MgRh2NiC (P4/mmm)

The starting structure is a calculated one from the Open Quantum Materials Database.

We optimised the atoms and lattice with plane-wave r2SCAN in our DFT code, keeping the symmetry. For comparison we relaxed it with the hybrid HSE06 (our DFT code), PBEsol (our DFT code) and the machine-learned potential MACE-MPA-0.

Computing times, on virtual CPUs of a shared AMD EPYC server
Method | k-points | One run
r2SCAN (our DFT code) | 10×10×11 | 42 s on 1 CPU
r2SCAN (VASP) | 10×10×11 | not given
PBEsol (our DFT code) | 10×10×11 | 29 s on 1 CPU
LAK (VASP) | 10×10×11 | not given
OFR2 (VASP) | 10×10×11 | not given
HISS (our DFT code) | 8×8×9 | 33 s on 4 CPUs
HSE06 (our DFT code) | 8×8×9 | 33 s on 4 CPUs
MACE-MPA-0 | n/a | under 1 s on 1 CPU
One run is the wall time to compute the 5-atom cell from scratch, at fixed geometry with those k-points, plus any analysis of its bands, orbitals and charges, which differs between methods.

The properties listed below are for a state with no moment on Ni. The formation energy's elemental references include diamond-cubic C. HSE06 tends to make a metal's bands too wide and its moments too large, so a GGA is often nearer to measurement. The density of states is a broadened average over interpolated bands, and can be 20% or more from the value at the Fermi level itself.

Formation energy (eV/atom): r2SCAN gives −0.281, HSE06 gives −0.384, PBEsol gives −0.273, MACE-MPA-0 gives −0.257
Volume per atom (Å³): r2SCAN gives 12.31, HSE06 gives 12.15, PBEsol gives 12.16, MACE-MPA-0 gives 12.45
Bulk modulus (GPa): HSE06 gives 216, PBEsol gives 215, MACE-MPA-0 gives 170
Density of states at E_F (states/eV per atom): r2SCAN gives 0.25, HSE06 gives 0.08, PBEsol gives 0.28
Shear modulus (GPa): HSE06 gives 103, PBEsol gives 102, MACE-MPA-0 gives 71
Debye temperature from elasticity (K): HSE06 gives 513, PBEsol gives 509, MACE-MPA-0 gives 428
Highest phonon at Γ (cm⁻¹): r2SCAN gives 531, HSE06 gives 482, PBEsol gives 562, MACE-MPA-0 gives 427

It has no band gap in r2SCAN, and the states at the Fermi level are mainly Rh d and Ni d. It has none in HISS or HSE06 either.

At 0 K, r2SCAN finds no imaginary vibration at the zone centre.

The crystal is tetragonal (P4/mmm). Its primitive cell in POSCAR format:
MgRh2NiC
1.0
0 -2.8599 2.8599
0 2.8599 2.8599
-3.7632 0 0
C Mg Ni Rh
1 1 1 2
Direct
0.5 0.5 0.5
0 0 0
0.5 0.5 0
0 0.5 0.5
0.5 0 0.5